Relaxed structures from a DFT study of Cu on Ge's site in GeTe (R3m)

They can include metastable forms and reference structures, such as a clean host or a free molecule. Learned potentials proposed many of the starting structures, and made any amorphous part.

A periodic cell (CuGe24Te25, charge -1), relaxed in r2SCAN+rVV10 with forces of up to 0.18 eV/Å left:
50
Lattice="0 0 -10.8076 10.4285 6.0209 -3.6025 0 -12.0418 -3.6025" pbc="T T T"
Ge 8.309 -4.872 -14.503
Ge 10.401 -1.205 -14.49
Te 0.033 -9.546 -13
Te 2.121 -6.007 -12.985
Te 6.262 -6.018 -12.959
Te 4.172 -2.396 -12.991
Te 8.353 -2.404 -12.988
Te 6.263 1.214 -12.98
Te 8.331 4.807 -12.974
Ge 4.163 -7.262 -10.882
Ge 6.293 -3.651 -10.856
Ge 2.079 -3.607 -10.883
Ge 10.409 -3.626 -10.888
Ge 4.175 -0.025 -10.885
Ge 8.327 -0.015 -10.897
Ge 6.259 3.609 -10.884
Ge 10.368 3.605 -10.9
Cu 0.047 0.022 -9.834
Te 2.102 -8.426 -9.364
Te 0.03 -4.791 -9.364
Te 4.196 -4.823 -9.371
Te 8.366 -4.81 -9.361
Te 2.182 -1.227 -9.399
Te 6.29 -1.183 -9.38
Te 4.178 2.408 -9.365
Te 8.349 2.406 -9.359
Ge 2.081 -6.034 -7.279
Ge 6.237 -6.041 -7.26
Ge 4.159 -2.438 -7.288
Ge 8.348 -2.423 -7.277
Ge 2.073 1.193 -7.286
Ge 6.226 1.207 -7.279
Ge 10.416 1.252 -7.253
Ge 8.332 4.806 -7.291
Te 0.015 -7.234 -5.784
Te 4.186 -7.228 -5.772
Te 2.097 -3.611 -5.783
Te 6.298 -3.607 -5.761
Te 0.005 0.002 -5.775
Te 4.185 0.006 -5.762
Te 8.353 0.023 -5.766
Te 6.285 3.625 -5.76
Ge 2.072 -8.422 -3.682
Ge 4.155 -4.83 -3.691
Ge 2.064 -1.216 -3.683
Ge 6.245 -1.209 -3.68
Ge 4.092 2.36 -3.688
Ge 8.322 2.393 -3.659
Te 0.019 -2.393 -2.156
Te 2.05 1.18 -2.156

A periodic cell (CuGe24Te25, charge -3), relaxed in r2SCAN+rVV10 with forces of up to 0.10 eV/Å left:
50
Lattice="0 0 -10.8076 10.4285 6.0209 -3.6025 0 -12.0418 -3.6025" pbc="T T T"
Te 8.521 -7.12 -16.76
Ge 8.412 -4.783 -14.594
Cu 0.172 -11.941 -14.322
Te 2.113 -5.978 -12.955
Te 6.279 -6.01 -12.95
Te 4.179 -2.395 -12.97
Te 8.366 -2.414 -12.972
Te 0.048 -9.63 -12.904
Te 6.214 1.217 -12.903
Ge 0.016 -7.291 -10.936
Ge 4.198 -7.239 -10.903
Ge 8.307 -7.243 -10.852
Ge 4.252 0.002 -10.93
Ge 8.353 0.026 -10.885
Ge 6.269 3.618 -10.868
Ge 6.318 -3.676 -10.838
Ge 2.091 -3.552 -10.818
Te 0.024 -4.79 -9.357
Te 4.198 -4.819 -9.35
Te 4.202 2.425 -9.376
Te 2.097 -8.433 -9.334
Te 8.344 -4.845 -9.263
Te 2.114 -1.165 -9.304
Te 6.308 -1.2 -9.349
Te 8.363 2.426 -9.346
Te 10.426 6.02 -9.311
Ge 0.065 -2.363 -7.389
Ge 0.033 -9.683 -7.253
Ge 2.091 -6.026 -7.255
Ge 6.338 -6.022 -7.322
Ge 4.12 -2.363 -7.335
Ge 2.063 1.192 -7.258
Ge 6.26 1.232 -7.299
Ge 8.4 -2.436 -7.213
Ge 10.402 1.291 -7.233
Te 0.019 -7.226 -5.761
Te 2.092 -3.589 -5.767
Te 6.292 -3.605 -5.752
Te 4.159 -7.271 -5.698
Te 4.173 0.011 -5.732
Te 8.354 0.028 -5.747
Te 10.402 3.633 -5.66
Te 6.197 3.578 -5.638
Te 1.82 -10.99 -5.472
Ge 2.128 -8.364 -3.724
Ge 4.197 -4.824 -3.686
Ge 6.253 -1.198 -3.651
Ge 2.057 -1.15 -3.651
Ge 4.08 2.354 -3.657
Ge 8.384 2.479 -3.719

A periodic cell (CuGe24Te25, charge -2, net moment 1 μB), relaxed in r2SCAN+rVV10:
50
Lattice="0 0 -10.8076 10.4285 6.0209 -3.6025 0 -12.0418 -3.6025" pbc="T T T"
Ge 8.359 -4.81 -14.559
Cu 0.224 -11.911 -14.257
Te 8.531 4.925 -13.143
Te 2.112 -5.986 -12.958
Te 6.271 -6.006 -12.968
Te 4.178 -2.39 -12.968
Te 8.361 -2.419 -12.984
Te 0.051 -9.605 -12.941
Te 10.421 -6.024 -12.947
Te 6.248 1.232 -12.946
Ge 0.003 -7.268 -10.914
Ge 4.183 -7.239 -10.885
Ge 4.221 -0.019 -10.875
Ge 8.358 0.012 -10.877
Ge 6.265 3.616 -10.874
Ge 8.314 -7.239 -10.835
Ge 6.292 -3.654 -10.843
Ge 2.102 -3.565 -10.826
Te 0.031 -4.796 -9.355
Te 4.195 -4.818 -9.35
Te 6.303 -1.197 -9.351
Te 4.205 2.429 -9.37
Te 8.364 2.417 -9.364
Te 2.1 -8.428 -9.346
Te 8.345 -4.82 -9.324
Te 2.135 -1.175 -9.341
Ge 0.017 -2.396 -7.352
Ge 2.089 -6.022 -7.259
Ge 6.317 -6.023 -7.275
Ge 4.132 -2.382 -7.315
Ge 6.253 1.219 -7.281
Ge 0.025 -9.669 -7.243
Ge 8.392 -2.42 -7.22
Ge 2.065 1.192 -7.241
Ge 10.41 1.259 -7.241
Te 0.02 -7.227 -5.759
Te 2.086 -3.592 -5.779
Te 6.288 -3.598 -5.751
Te 4.189 -7.246 -5.743
Te 4.181 0.01 -5.743
Te 8.354 0.025 -5.747
Te 6.207 3.584 -5.66
Te 10.425 3.622 -5.722
Ge 2.094 -8.381 -3.674
Ge 4.186 -4.812 -3.676
Ge 6.256 -1.201 -3.656
Ge 4.138 2.387 -3.666
Ge 8.374 2.459 -3.672
Ge 2.063 -1.165 -3.644
Te 1.83 1.054 -1.899

A periodic cell (CuGe24Te25, charge -1), relaxed in r2SCAN+rVV10 with forces of up to 0.15 eV/Å left:
50
Lattice="0 0 -10.8076 10.4285 6.0209 -3.6025 0 -12.0418 -3.6025" pbc="T T T"
Te 8.357 -7.209 -16.658
Ge 8.304 -4.869 -14.551
Ge 6.24 -8.436 -14.532
Ge 10.388 -1.221 -14.542
Te 0.024 -9.601 -13.039
Te 2.103 -6.006 -13.018
Te 6.255 -6.023 -13.011
Te 4.164 -2.399 -13.019
Te 8.341 -2.417 -13.034
Te 6.245 1.205 -13.015
Ge 10.362 3.602 -10.952
Ge 4.145 -7.269 -10.92
Ge 6.275 -3.653 -10.892
Ge 2.073 -3.599 -10.9
Ge 10.393 -3.635 -10.913
Ge 4.162 -0.038 -10.918
Ge 8.32 -0.015 -10.933
Cu 0.049 -0.003 -10.224
Te 2.088 -8.434 -9.405
Te 0.012 -4.806 -9.407
Te 4.178 -4.821 -9.403
Te 8.356 -4.815 -9.389
Te 2.144 -1.201 -9.436
Te 6.271 -1.194 -9.415
Te 4.175 2.409 -9.406
Te 8.341 2.41 -9.412
Te 10.423 6.018 -9.423
Ge 6.216 -6.059 -7.293
Ge 2.06 -6.035 -7.319
Ge 4.147 -2.445 -7.328
Ge 8.345 -2.425 -7.298
Ge 2.059 1.189 -7.322
Ge 6.213 1.201 -7.314
Ge 10.401 1.246 -7.29
Ge 8.324 4.805 -7.316
Te 2.026 -10.87 -5.778
Te 0.001 -7.231 -5.815
Te 4.164 -7.235 -5.807
Te 2.076 -3.614 -5.829
Te 6.275 -3.609 -5.805
Te 4.171 0.005 -5.803
Te 8.344 0.017 -5.799
Te 6.268 3.619 -5.799
Ge 2.044 -8.422 -3.696
Ge 4.148 -4.831 -3.726
Ge 2.047 -1.218 -3.713
Ge 6.231 -1.222 -3.714
Ge 4.08 2.356 -3.713
Ge 8.294 2.396 -3.689
Te 0.006 -2.392 -2.187

A periodic cell (CuGe24Te25, charge -1), relaxed in r2SCAN+rVV10 with forces of up to 0.21 eV/Å left:
50
Lattice="0 0 -10.8076 10.4285 6.0209 -3.6025 0 -12.0418 -3.6025" pbc="T T T"
Ge 8.318 -4.874 -14.566
Ge 10.413 -1.231 -14.533
Te 2.172 -6.02 -12.996
Te 6.309 -6.031 -12.994
Te 4.225 -2.409 -12.996
Te 8.406 -2.426 -13.006
Te 6.314 1.194 -13.001
Te 8.433 4.796 -12.989
Te 0.16 -9.598 -12.927
Ge 6.291 3.609 -10.952
Ge 4.185 -7.271 -10.931
Ge 2.103 -3.6 -10.868
Ge 6.236 -3.623 -10.933
Ge 8.365 -0.042 -10.944
Ge 10.42 3.588 -10.941
Ge 4.182 -0.071 -10.847
Te 8.421 -4.857 -9.514
Te 2.161 -8.438 -9.389
Te 0.069 -4.811 -9.376
Te 4.24 -4.836 -9.386
Te 2.178 -1.2 -9.35
Te 6.354 -1.214 -9.383
Te 4.245 2.395 -9.387
Te 8.401 2.376 -9.4
Ge 4.08 -2.396 -7.444
Ge 8.374 4.724 -7.364
Ge 0.073 -9.655 -7.345
Ge 2.087 -6.057 -7.32
Ge 6.248 -6.094 -7.251
Ge 8.396 -2.424 -7.267
Ge 2.108 1.154 -7.316
Ge 6.255 1.195 -7.302
Cu 9.026 -5.084 -7.036
Te 0.07 -7.256 -5.803
Te 4.206 -7.253 -5.761
Te 2.14 -3.624 -5.824
Te 6.355 -3.617 -5.778
Te 0.07 -0.018 -5.807
Te 4.25 -0.02 -5.78
Te 8.412 0.033 -5.751
Te 6.343 3.613 -5.783
Ge 2.105 -8.449 -3.708
Ge 0.018 -4.778 -3.679
Ge 4.184 -4.844 -3.719
Ge 2.087 -1.222 -3.743
Ge 6.275 -1.246 -3.712
Ge 4.117 2.338 -3.72
Ge 8.328 2.379 -3.697
Te 0.078 -2.399 -2.189
Te 2.109 1.159 -2.165

A periodic cell (CuGe49Te50, charge -1), relaxed in r2SCAN+rVV10:
100
Lattice="10.4285 -6.0209 -7.205 0 12.0418 -7.205 10.4285 6.0209 7.205" pbc="T T T"
Cu 10.422 6.077 -13.617
Ge 10.431 3.585 -10.856
Ge 8.329 7.131 -10.859
Ge 12.53 7.127 -10.862
Te 10.424 -1.157 -9.366
Te 8.334 2.472 -9.368
Te 12.514 2.472 -9.367
Te 6.241 6.064 -9.354
Te 10.425 6.069 -9.373
Te 14.606 6.066 -9.354
Te 4.163 9.686 -9.365
Te 8.33 9.668 -9.368
Te 12.512 9.667 -9.37
Te 16.683 9.683 -9.367
Ge 8.343 4.767 -7.251
Ge 10.428 1.146 -7.24
Ge 12.511 4.767 -7.248
Ge 6.266 8.38 -7.229
Ge 10.428 8.392 -7.223
Ge 14.593 8.381 -7.23
Ge 4.163 11.97 -7.217
Ge 8.346 11.983 -7.245
Ge 12.514 11.982 -7.245
Ge 16.693 11.973 -7.22
Te 10.422 -3.502 -5.792
Te 8.333 0.054 -5.773
Te 12.513 0.051 -5.773
Te 6.251 3.666 -5.773
Te 10.42 3.668 -5.774
Te 14.594 3.665 -5.769
Te 4.166 7.278 -5.771
Te 8.339 7.275 -5.758
Te 12.509 7.278 -5.758
Te 16.68 7.279 -5.774
Te 2.102 10.878 -5.756
Te 6.258 10.891 -5.762
Te 10.423 10.879 -5.767
Te 14.587 10.889 -5.761
Te 18.744 10.879 -5.757
Ge 6.26 -1.26 -3.626
Ge 10.428 -1.251 -3.63
Ge 14.594 -1.263 -3.627
Ge 4.128 2.332 -3.64
Ge 16.73 2.333 -3.637
Ge 8.329 2.353 -3.626
Ge 12.527 2.353 -3.627
Ge 2.084 5.972 -3.631
Ge 6.253 5.976 -3.618
Ge 10.43 5.972 -3.631
Ge 14.608 5.979 -3.62
Ge 18.773 5.973 -3.632
Ge 4.17 9.598 -3.649
Ge 8.346 9.598 -3.618
Ge 12.514 9.597 -3.619
Ge 16.686 9.596 -3.65
Ge 6.266 13.192 -3.629
Ge 14.59 13.19 -3.628
Ge 10.426 13.26 -3.608
Te 6.242 1.259 -2.153
Te 10.423 1.269 -2.158
Te 14.603 1.261 -2.154
Te 4.16 4.866 -2.159
Te 8.336 4.868 -2.159
Te 12.514 4.868 -2.161
Te 16.685 4.868 -2.159
Te 10.424 8.478 -2.151
Te 10.423 15.704 -2.162
Te 2.063 1.227 -2.138
Te 18.786 1.223 -2.136
Te 6.253 8.479 -2.14
Te 14.593 8.478 -2.139
Te 8.338 12.104 -2.148
Te 12.507 12.103 -2.15
Ge 2.086 3.565 -0.034
Ge 6.254 3.553 -0.028
Ge 10.429 3.552 -0.03
Ge 14.604 3.552 -0.028
Ge 18.769 3.565 -0.034
Ge 4.179 7.183 -0.038
Ge 8.338 7.174 -0.024
Ge 12.516 7.174 -0.025
Ge 16.679 7.185 -0.039
Ge 6.259 10.773 -0.03
Ge 10.429 10.786 -0.02
Ge 14.596 10.773 -0.03
Ge 8.344 14.428 -0.011
Ge 12.513 14.428 -0.01
Te 4.164 2.46 1.444
Te 8.33 2.458 1.436
Te 12.515 2.454 1.435
Te 16.681 2.458 1.446
Te 6.252 6.08 1.449
Te 10.423 6.07 1.444
Te 14.594 6.08 1.449
Te 10.424 13.306 1.448
Te 8.346 9.683 1.454
Te 12.498 9.681 1.457
Ge 8.355 4.764 3.573
Ge 12.501 4.768 3.574
Ge 10.429 8.338 3.584

A periodic cell (CuGe49Te50, charge -1), relaxed in r2SCAN+rVV10:
100
Lattice="10.4285 -6.0209 -7.205 0 12.0418 -7.205 10.4285 6.0209 7.205" pbc="T T T"
Cu 10.428 6.019 -13.632
Ge 10.425 3.618 -10.843
Ge 8.351 7.217 -10.849
Ge 12.504 7.218 -10.85
Te 10.426 -1.21 -9.369
Te 8.342 2.412 -9.371
Te 12.51 2.414 -9.371
Te 6.259 6.02 -9.376
Te 10.429 6.02 -9.381
Te 14.593 6.02 -9.374
Te 4.166 9.637 -9.374
Te 8.343 9.633 -9.373
Te 12.509 9.632 -9.372
Te 16.684 9.635 -9.373
Ge 10.426 1.201 -7.236
Ge 8.332 4.815 -7.232
Ge 12.516 4.815 -7.231
Ge 2.089 8.45 -7.214
Ge 6.253 8.428 -7.234
Ge 10.426 8.435 -7.238
Ge 14.597 8.428 -7.232
Ge 18.762 8.451 -7.216
Te 10.426 -3.576 -5.768
Te 8.341 -0.001 -5.768
Te 12.513 -0.001 -5.768
Te 6.255 3.615 -5.764
Te 10.425 3.611 -5.767
Te 14.595 3.616 -5.764
Te 4.172 7.226 -5.762
Te 8.337 7.227 -5.764
Te 12.515 7.226 -5.763
Te 16.682 7.227 -5.763
Te 2.11 10.826 -5.767
Te 6.257 10.836 -5.771
Te 10.425 10.835 -5.774
Te 14.596 10.837 -5.77
Te 18.743 10.829 -5.77
Ge 6.256 -1.202 -3.619
Ge 10.426 -1.208 -3.64
Ge 14.596 -1.204 -3.619
Ge 4.119 2.384 -3.614
Ge 8.332 2.408 -3.618
Ge 12.517 2.407 -3.619
Ge 16.731 2.384 -3.616
Ge 2.083 6.023 -3.615
Ge 6.245 6.021 -3.619
Ge 10.425 6.024 -3.618
Ge 14.607 6.022 -3.619
Ge 18.768 6.022 -3.616
Ge 4.167 9.636 -3.639
Ge 8.336 9.647 -3.617
Ge 12.515 9.647 -3.618
Ge 16.686 9.637 -3.641
Ge 6.248 13.247 -3.62
Ge 14.602 13.248 -3.621
Ge 10.425 13.307 -3.615
Te 6.247 1.205 -2.168
Te 10.426 1.208 -2.156
Te 14.605 1.204 -2.169
Te 4.164 4.81 -2.165
Te 8.336 4.817 -2.164
Te 12.516 4.818 -2.166
Te 16.689 4.81 -2.165
Te 6.261 8.424 -2.154
Te 10.427 8.438 -2.164
Te 14.593 8.427 -2.155
Te 8.341 12.049 -2.166
Te 12.51 12.051 -2.166
Te 2.061 1.186 -2.143
Te 18.788 1.185 -2.145
Te 10.426 15.681 -2.138
Ge 4.156 -0.01 -0.013
Ge 8.343 0 -0.041
Ge 12.507 -0.001 -0.041
Ge 16.694 -0.01 -0.015
Ge 2.066 3.605 -0.015
Ge 6.252 3.607 -0.024
Ge 10.425 3.601 -0.042
Ge 14.599 3.607 -0.024
Ge 18.785 3.605 -0.015
Ge 4.173 7.225 -0.031
Ge 8.338 7.227 -0.032
Ge 12.513 7.227 -0.033
Ge 16.679 7.224 -0.03
Ge 6.256 10.832 -0.03
Ge 10.425 10.849 -0.023
Ge 14.594 10.833 -0.029
Te 4.167 2.408 1.444
Te 8.344 2.409 1.437
Te 12.507 2.409 1.437
Te 16.685 2.409 1.446
Te 6.256 6.022 1.441
Te 10.426 6.017 1.435
Te 14.595 6.023 1.44
Te 8.341 9.637 1.441
Te 12.511 9.636 1.441
Te 10.425 13.258 1.445
Ge 8.352 4.823 3.587
Ge 12.495 4.826 3.586
Ge 10.423 8.406 3.588

A periodic cell (CuGe49Te50, charge -1), relaxed in r2SCAN+rVV10:
100
Lattice="10.4285 -6.0209 -7.205 0 12.0418 -7.205 10.4285 6.0209 7.205" pbc="T T T"
Cu 10.424 6.058 -13.557
Ge 10.432 3.577 -10.854
Ge 8.327 7.121 -10.861
Ge 12.535 7.121 -10.864
Te 10.426 -1.151 -9.37
Te 8.334 2.473 -9.367
Te 12.512 2.474 -9.37
Te 6.24 6.065 -9.353
Te 10.424 6.071 -9.375
Te 14.608 6.065 -9.36
Te 4.164 9.689 -9.368
Te 8.332 9.671 -9.373
Te 12.514 9.673 -9.374
Te 16.684 9.686 -9.369
Ge 10.432 1.144 -7.251
Ge 8.349 4.762 -7.253
Ge 12.513 4.763 -7.253
Ge 8.349 11.973 -7.256
Ge 12.516 11.975 -7.256
Ge 6.272 8.374 -7.235
Ge 10.432 8.39 -7.229
Ge 14.594 8.374 -7.236
Ge 4.174 11.97 -7.226
Ge 16.685 11.973 -7.225
Te 10.422 -3.501 -5.79
Te 8.335 0.055 -5.777
Te 12.514 0.053 -5.773
Te 6.254 3.668 -5.77
Te 10.425 3.668 -5.771
Te 14.595 3.67 -5.768
Te 4.171 7.278 -5.771
Te 8.341 7.279 -5.756
Te 12.509 7.28 -5.757
Te 16.68 7.28 -5.77
Te 6.261 10.888 -5.761
Te 10.425 10.879 -5.771
Te 14.585 10.887 -5.762
Te 2.118 10.88 -5.749
Te 18.727 10.878 -5.748
Ge 6.264 -1.268 -3.632
Ge 10.43 -1.255 -3.632
Ge 14.598 -1.27 -3.633
Ge 4.14 2.332 -3.65
Ge 16.726 2.331 -3.645
Ge 8.334 2.351 -3.632
Ge 12.528 2.352 -3.632
Ge 2.09 5.968 -3.636
Ge 6.258 5.972 -3.624
Ge 10.432 5.97 -3.64
Ge 14.608 5.973 -3.625
Ge 18.776 5.969 -3.632
Ge 4.174 9.588 -3.65
Ge 8.351 9.593 -3.62
Ge 12.514 9.592 -3.619
Ge 16.687 9.589 -3.645
Ge 6.271 13.185 -3.634
Ge 14.594 13.187 -3.632
Ge 10.432 13.252 -3.612
Te 6.248 1.263 -2.16
Te 10.424 1.271 -2.162
Te 14.6 1.263 -2.158
Te 4.165 4.871 -2.165
Te 8.339 4.872 -2.165
Te 12.512 4.873 -2.167
Te 16.685 4.872 -2.161
Te 10.425 8.481 -2.151
Te 8.34 12.108 -2.15
Te 12.509 12.107 -2.151
Te 10.424 15.701 -2.172
Te 2.069 1.227 -2.149
Te 18.787 1.225 -2.146
Te 6.257 8.48 -2.143
Te 14.591 8.479 -2.14
Ge 6.26 3.547 -0.042
Ge 10.431 3.546 -0.046
Ge 14.605 3.55 -0.043
Ge 2.089 3.561 -0.041
Ge 18.77 3.562 -0.043
Ge 4.183 7.181 -0.045
Ge 8.343 7.168 -0.033
Ge 12.521 7.169 -0.032
Ge 16.683 7.184 -0.048
Ge 6.261 10.768 -0.038
Ge 10.432 10.776 -0.029
Ge 14.604 10.766 -0.038
Ge 8.345 14.422 -0.012
Ge 12.52 14.424 -0.009
Te 4.168 2.466 1.443
Te 8.335 2.454 1.428
Te 12.515 2.456 1.425
Te 16.68 2.465 1.443
Te 6.253 6.081 1.446
Te 10.424 6.069 1.441
Te 14.597 6.083 1.446
Te 10.425 13.306 1.449
Te 8.346 9.682 1.454
Te 12.505 9.683 1.455
Ge 8.355 4.758 3.563
Ge 12.509 4.76 3.563
Ge 10.435 8.335 3.571

A periodic cell (CuGe24Te25, charge -1), relaxed in r2SCAN+rVV10 with forces of up to 0.17 eV/Å left:
50
Lattice="0 0 -10.8076 10.4285 6.0209 -3.6025 0 -12.0418 -3.6025" pbc="T T T"
Ge 8.305 -4.897 -14.517
Ge 10.404 -1.245 -14.471
Te 8.4 -2.466 -12.951
Te 0.13 -9.644 -12.902
Te 2.16 -6.058 -12.938
Te 6.303 -6.061 -12.941
Te 4.223 -2.451 -12.94
Te 6.308 1.161 -12.941
Te 8.421 4.754 -12.944
Ge 4.181 -7.3 -10.868
Ge 6.22 -3.641 -10.876
Ge 8.352 -0.062 -10.882
Ge 6.263 3.566 -10.87
Ge 10.409 3.564 -10.883
Ge 2.102 -3.626 -10.812
Ge 4.168 -0.107 -10.8
Te 8.43 -4.88 -9.429
Te 2.155 -8.472 -9.336
Te 4.234 -4.863 -9.333
Te 0.065 -4.847 -9.323
Te 2.164 -1.237 -9.304
Te 6.341 -1.248 -9.33
Te 8.395 2.348 -9.342
Te 4.233 2.358 -9.325
Ge 4.077 -2.427 -7.375
Ge 0.055 -9.686 -7.284
Ge 2.079 -6.085 -7.256
Ge 2.098 1.13 -7.256
Ge 6.246 1.174 -7.252
Ge 8.369 4.715 -7.295
Ge 6.252 -6.11 -7.179
Ge 8.387 -2.487 -7.187
Cu 9.339 -5.345 -7.081
Te 2.133 -3.655 -5.766
Te 0.063 -7.289 -5.745
Te 4.205 -7.285 -5.71
Te 6.324 -3.647 -5.706
Te 0.062 -0.055 -5.749
Te 4.238 -0.046 -5.727
Te 8.403 -0.018 -5.709
Te 6.339 3.577 -5.727
Ge 2.086 -8.472 -3.651
Ge 4.172 -4.878 -3.669
Ge 2.073 -1.252 -3.681
Ge 4.112 2.311 -3.663
Ge 0.011 -4.818 -3.626
Ge 6.267 -1.27 -3.65
Ge 8.318 2.344 -3.636
Te 0.071 -2.437 -2.134
Te 2.102 1.128 -2.117

A periodic cell (CuGe24Te25, charge -1), relaxed in HSE06:
50
Lattice="0 0 -10.8076 10.4285 6.0209 -3.6025 0 -12.0418 -3.6025" pbc="T T T"
Ge 8.31 -4.867 -14.495
Ge 10.399 -1.205 -14.476
Te 0.031 -9.522 -12.98
Te 2.115 -6.017 -12.985
Te 6.265 -6.016 -12.97
Te 4.181 -2.397 -12.995
Te 8.348 -2.411 -12.994
Te 6.266 1.212 -12.985
Te 8.315 4.797 -12.961
Ge 4.164 -7.26 -10.874
Ge 2.083 -3.607 -10.878
Ge 6.286 -3.647 -10.855
Ge 10.407 -3.628 -10.875
Ge 4.174 -0.022 -10.88
Ge 8.326 -0.016 -10.889
Ge 6.254 3.605 -10.875
Ge 10.371 3.602 -10.894
Cu 0.047 0.024 -9.864
Te 2.101 -8.428 -9.368
Te 0.028 -4.788 -9.369
Te 4.196 -4.822 -9.376
Te 8.342 -4.8 -9.393
Te 2.198 -1.237 -9.378
Te 6.281 -1.188 -9.382
Te 4.173 2.409 -9.366
Te 8.355 2.409 -9.365
Ge 2.079 -6.028 -7.274
Ge 6.239 -6.04 -7.253
Ge 4.16 -2.443 -7.273
Ge 8.351 -2.424 -7.277
Ge 2.076 1.197 -7.276
Ge 6.227 1.21 -7.271
Ge 10.42 1.241 -7.252
Ge 8.335 4.809 -7.278
Te 0.016 -7.227 -5.792
Te 4.184 -7.229 -5.781
Te 2.088 -3.607 -5.791
Te 6.3 -3.605 -5.765
Te 0.005 -0.003 -5.782
Te 4.181 0.006 -5.768
Te 8.357 0.014 -5.774
Te 6.285 3.628 -5.769
Ge 2.069 -8.424 -3.676
Ge 4.15 -4.827 -3.684
Ge 2.066 -1.221 -3.669
Ge 6.249 -1.21 -3.673
Ge 4.109 2.367 -3.687
Ge 8.318 2.394 -3.653
Te 0.016 -2.421 -2.185
Te 2.076 1.196 -2.186

A periodic cell (CuGe24Te25, net moment 1 μB), relaxed in HSE06:
50
Lattice="0 0 -10.8076 10.4285 6.0209 -3.6025 0 -12.0418 -3.6025" pbc="T T T"
Ge 8.313 -4.867 -14.495
Ge 10.388 -1.209 -14.468
Te 0.017 -9.51 -12.985
Te 2.123 -6.009 -12.994
Te 6.269 -6.019 -12.962
Te 4.172 -2.39 -13
Te 8.344 -2.4 -12.986
Te 6.268 1.22 -12.99
Te 8.314 4.796 -12.957
Ge 4.161 -7.269 -10.879
Ge 2.079 -3.626 -10.87
Ge 6.287 -3.647 -10.869
Ge 10.401 -3.626 -10.89
Ge 4.165 -0.035 -10.873
Ge 8.33 -0.011 -10.89
Ge 6.267 3.614 -10.873
Ge 10.373 3.606 -10.893
Cu 0.054 0.028 -9.807
Te 2.108 -8.433 -9.376
Te 0.032 -4.787 -9.364
Te 4.211 -4.83 -9.387
Te 8.352 -4.791 -9.388
Te 2.204 -1.257 -9.383
Te 6.29 -1.183 -9.391
Te 4.181 2.411 -9.374
Te 8.354 2.413 -9.359
Ge 2.079 -6.041 -7.27
Ge 6.244 -6.035 -7.25
Ge 4.15 -2.448 -7.265
Ge 8.332 -2.417 -7.267
Ge 2.062 1.187 -7.28
Ge 6.218 1.211 -7.276
Ge 10.417 1.242 -7.266
Ge 8.338 4.811 -7.286
Te 0.02 -7.237 -5.796
Te 4.192 -7.228 -5.785
Te 2.096 -3.621 -5.782
Te 6.302 -3.605 -5.76
Te 0.007 0 -5.783
Te 4.182 0.015 -5.775
Te 8.354 0.034 -5.784
Te 6.292 3.63 -5.776
Ge 2.055 -8.425 -3.668
Ge 4.158 -4.827 -3.685
Ge 2.063 -1.226 -3.686
Ge 6.237 -1.205 -3.667
Ge 4.097 2.361 -3.684
Ge 8.328 2.397 -3.648
Te 0.03 -2.417 -2.182
Te 2.063 1.187 -2.187

A periodic cell (CuGe24Te25, charge -3), relaxed in HSE06:
50
Lattice="0 0 -10.8076 10.4285 6.0209 -3.6025 0 -12.0418 -3.6025" pbc="T T T"
Ge 8.416 -4.78 -14.589
Cu 0.18 -11.936 -14.297
Te 8.495 4.904 -13.147
Te 4.195 -9.617 -12.986
Te 2.115 -5.985 -12.962
Te 6.281 -6.007 -12.965
Te 4.179 -2.392 -12.976
Te 8.366 -2.414 -12.982
Te 0.052 -9.595 -12.895
Te 6.211 1.221 -12.91
Ge 2.062 -10.85 -10.858
Ge 0.018 -7.285 -10.923
Ge 4.202 -7.243 -10.899
Ge 4.254 0.006 -10.923
Ge 8.351 0.025 -10.878
Ge 6.266 3.616 -10.863
Ge 6.319 -3.673 -10.831
Ge 2.087 -3.547 -10.81
Te 0.022 -4.787 -9.359
Te 4.198 -4.821 -9.365
Te 6.305 -1.195 -9.36
Te 8.367 2.423 -9.361
Te 2.097 -8.437 -9.34
Te 8.333 -4.861 -9.283
Te 2.142 -1.176 -9.292
Te 10.423 6.017 -9.317
Te 6.188 -8.466 -9.239
Ge 0.067 -2.363 -7.384
Ge 6.344 -6.017 -7.315
Ge 4.128 -2.365 -7.323
Ge 6.257 1.241 -7.296
Ge 0.035 -9.69 -7.245
Ge 2.096 -6.028 -7.246
Ge 8.401 -2.443 -7.209
Ge 10.408 1.29 -7.228
Ge 8.299 4.791 -7.248
Te 0.016 -7.223 -5.772
Te 2.092 -3.586 -5.78
Te 6.295 -3.607 -5.755
Te 8.355 0.022 -5.762
Te 4.163 -7.273 -5.705
Te 4.168 0.014 -5.739
Te 10.385 3.63 -5.679
Ge 2.131 -8.362 -3.72
Ge 4.195 -4.821 -3.674
Ge 4.09 2.36 -3.652
Ge 8.387 2.48 -3.714
Ge 6.255 -1.192 -3.644
Ge 2.055 -1.146 -3.644
Te 1.813 1.045 -1.875
